Relaxed structures: Pt2Ni2SiGe3

Shear strain was applied to Pt2Ni2SiGe3 between [001] and [010]. The strain is the decrease of the right angle between them, in hundredths of a radian. Indices refer to the conventional cell of the ordered crystal (Pm). Only the atoms relaxed in the strained cells.

Pt2Ni2SiGe3 (Pm), +1.12% shear strain between [001] and [010], relaxed in PBEsol (VASP):
8
Lattice="-0.0108 -0.0001 -5.3795 -0.02 -3.5727 0 -5.991 -0.0336 0" pbc="T T T"
Pt -4.857 -0.03 -5.364
Pt -1.176 -1.789 -5.319
Ge -3.516 -1.818 -4.26
Si -0.539 -0.006 -3.627
Ni -1.793 -1.79 -2.681
Ni -4.198 -0.031 -2.724
Ge -5.489 -1.813 -1.792
Ge -2.509 -3.576 -1.131

Pt2Ni2SiGe3 (Pm), +2.25% shear strain between [001] and [010], relaxed in PBEsol (VASP):
8
Lattice="-0.0108 -0.0001 -5.3795 -0.0402 -3.5727 0 -5.991 -0.0674 0" pbc="T T T"
Pt -4.857 -0.06 -5.364
Pt -1.187 -1.792 -5.319
Ge -3.526 -1.85 -4.259
Si -0.539 -0.013 -3.628
Ni -1.803 -1.794 -2.681
Ni -4.198 -0.061 -2.724
Ge -5.499 -1.839 -1.791
Ge -2.529 -3.579 -1.132

Pt2Ni2SiGe3 (Pm), +3.38% shear strain between [001] and [010], relaxed in PBEsol (VASP):
8
Lattice="-0.0108 -0.0002 -5.3795 -0.0604 -3.5727 0 -5.991 -0.1013 0" pbc="T T T"
Pt -4.856 -0.091 -5.364
Pt -1.198 -1.795 -5.319
Ge -3.536 -1.882 -4.258
Si -0.539 -0.02 -3.628
Ni -1.813 -1.797 -2.681
Ni -4.199 -0.092 -2.724
Ge -5.509 -1.866 -1.79
Ge -2.549 -3.581 -1.134
